Relaxed structures: NbRu2Al

One point defect at a time was put into NbRu2Al: Ru-on-Al antisite; Nb-on-Al antisite; Ru vacancy. The perfect cell has 32 atoms. Its lattice was held, and the atoms relaxed.

A neutral Ru-on-Al antisite in NbRu2Al (Fm-3m), 32-atom cell, relaxed in PBE (Quantum ESPRESSO):
{"group": "Fm-3m", "cell": {"a": 12.366}, "sites": [["Al", "4a", 0, 0, 0], ["Al", "24d", 0, 0.25, 0.25], ["Nb", "8c", 0.25, 0.25, 0.25], ["Nb", "24e", 0, 0, 0.2529], ["Ru", "4b", 0, 0, 0.5], ["Ru", "32f", 0.1251, 0.1251, 0.1251], ["Ru", "32f", 0.1267, 0.1267, 0.3733]]}

A neutral Nb-on-Al antisite in NbRu2Al (Fm-3m), 32-atom cell, relaxed in PBE (Quantum ESPRESSO):
{"group": "Fm-3m", "cell": {"a": 12.366}, "sites": [["Al", "4a", 0, 0, 0], ["Al", "24d", 0, 0.25, 0.25], ["Nb", "4b", 0, 0, 0.5], ["Nb", "8c", 0.25, 0.25, 0.25], ["Nb", "24e", 0, 0, 0.2469], ["Ru", "32f", 0.1253, 0.1253, 0.3747], ["Ru", "32f", 0.1255, 0.1255, 0.1255]]}

A neutral Ru vacancy in NbRu2Al (Fm-3m), 32-atom cell, relaxed in PBE (Quantum ESPRESSO):
{"group": "F-43m", "cell": {"a": 12.366}, "sites": [["Al", "16e", 0.1231, 0.1231, 0.8769], ["Al", "16e", 0.1262, 0.1262, 0.3738], ["Nb", "16e", 0.1211, 0.3789, 0.3789], ["Nb", "16e", 0.1249, 0.1249, 0.6249], ["Ru", "4b", 0, 0, 0.5], ["Ru", "4c", 0.25, 0.25, 0.25], ["Ru", "4d", 0.25, 0.25, 0.75], ["Ru", "24f", 0, 0, 0.2504], ["Ru", "24g", 0.0001, 0.25, 0.25]]}
